Hexagonal Mn8Ni6P7 from first principles

The starting structure is that of Mg5Ni9P7 (P-6), with Mg replaced by Mn, and the Ni on one of its sites replaced by Mn.

VASP relaxed the atoms and the lattice in PBE, with PBE PAW potentials (P, Mn_pv, Ni_pv), a 520 eV cutoff, Gaussian smearing of 0.1 eV and 4×4×8 k-points along the computed cell's own vectors. The spins are collinear and spin–orbit coupling is left out, so no moment has an orbital part. An atom's moment is the part within a sphere round it, so the atoms' moments needn't add up to the cell's. In a test, such moments on V to Ni lay typically 0.2 to 0.4 μB from measured ordered moments. In a test, a search of spin orders like the one below ended with antiparallel spins for three in four known antiferromagnets, and with parallel ones for seven in eight ferromagnets.

Computing times, on virtual CPUs of a shared Intel Xeon server
Method | k-points | Work | Runs | Total CPU time
PBE (VASP) | 4×4×8 | 1 cell of 21 atoms, relaxed | 7 | 14 h
A total includes any relaxation, mostly from another method's geometry, and further runs for band edges, spin states, other properties or references, whose cells and meshes can differ.

The PBE formation energy is against the pure elements, each relaxed by the same method, and has no fitted corrections. In a test on known compounds, such values lay typically 0.05 eV per atom from measured enthalpies, and over 0.18 in one case of ten. It doesn't show whether the crystal is stable against other compounds.

The crystal is hexagonal, P-6 (No. 174), with a = 9.163 Å, c = 3.425 Å. These and the sites are of the conventional cell, and the computed one has 21 atoms.

Element | Site | Position | Spin moment in PBE (μB)
P | 3j | 0.0448, 0.2491, 0 | −0.04
P | 1d | 1/3, 2/3, 1/2 | −0.08
P | 3k | 0.6285, 0.0818, 1/2 | −0.05
Mn | 3j | 0.1088, 0.5397, 0 | 2.64
Mn | 1b | 0, 0, 1/2 | 3.50
Mn | 1e | 2/3, 1/3, 0 | 3.67
Mn | 3k | 0.2133, 0.3857, 1/2 | 1.04
Ni | 3k | 0.4062, 0.1105, 1/2 | 0.06
Ni | 3j | 0.2756, 0.2184, 0 | 0.03

Net spin moment of the 21-atom cell: PBE gives 18.19 μB
Formation energy: PBE gives −0.500 eV/atom
Volume: PBE gives 11.86 Å³ per atom

In PBE the state given has parallel spins, and no gap or one of under 0.1 eV. Its spins started with sizes of 4 μB on Mn and 1.5 μB on Ni. The crystal was first relaxed from a start with parallel spins, and two other patterns of signs were then tried at that geometry. The first state is the one given. The nearest other had antiparallel spins that don't cancel, with a net moment of 10.31 μB for this cell, and lay 22 meV per atom of Mn above it. An order that wasn't tried may lie lower. The relaxation kept the symmetry of the atoms and their starting spins. Any distortions of under 0.02 Å were then averaged out.